Sc3Se2S (Cmcm)

Sc3Se2S was modelled from ScTe (P63/mmc) by replacing Te by S, then replacing 66.7% of the S by Se in an ordered pattern.

Method
Structure relaxed by r2SCAN in our DFT code. Relaxed separately: the hybrid HSE06 (our DFT code).

Computing times, on virtual CPUs of a shared AMD EPYC server
Method | k-points | One run
r2SCAN (our DFT code) | 6×6×5 | 82 s on 1 CPU
r2SCAN (VASP) | 6×6×5 | not given
r2SCAN+rVV10 (VASP) | 6×6×5 | not given
r2SCAN-L (VASP) | 6×6×5 | not given
HSE06 (our DFT code) | 6×6×5 | 57 s on 8 CPUs
One run is the wall time to compute the 12-atom cell from scratch, at fixed geometry with those k-points, plus any analysis of its bands, orbitals and charges, which differs between methods.

The formation energy's elemental references include the S8 molecule. HSE06 tends to make a metal's bands too wide and its moments too large, so a GGA is often nearer to measurement. The density of states is a broadened average over interpolated bands, and can be 20% or more from the value at the Fermi level itself.

Structure
The crystal is orthorhombic (Cmcm). Its primitive cell in JSON:
{"lattice_angstrom": [[0.0, 6.474, 0.0], [-5.6337, 3.237, 0.0], [0.0, 0.0, 6.502]], "species": ["Sc", "Sc", "Sc", "Sc", "Sc", "Sc", "S", "S", "Se", "Se", "Se", "Se"], "fractional": [[0.0, 0.0, 0.0], [0.3456, 0.3089, 0.0], [0.6544, 0.6911, 0.0], [0.0, 0.0, 0.5], [0.3456, 0.3089, 0.5], [0.6544, 0.6911, 0.5], [0.3297, 0.0, 0.25], [0.6703, 0.0, 0.75], [0.6666, 0.3388, 0.25], [0.0055, 0.6612, 0.25], [0.3334, 0.6612, 0.75], [0.9945, 0.3388, 0.75]]}

Stability
At 0 K, r2SCAN finds no imaginary vibration at the zone centre. Its r2SCAN energy of mixing from ScS and ScSe in the P63/mmc structure is +9 meV/atom.

Properties
Formation energy (eV/atom): r2SCAN gives −1.910, HSE06 gives −1.832
Volume per atom (Å³): r2SCAN gives 19.76, HSE06 gives 19.56
Density of states within 0.4 eV of E_F (states/eV per atom): r2SCAN gives 0.62, HSE06 gives 0.44

It has no band gap in r2SCAN, and the states at the Fermi level are mainly Sc d. It has none in HSE06 either. LDA in the program GPAW has no result, as it didn't converge within the allowed steps.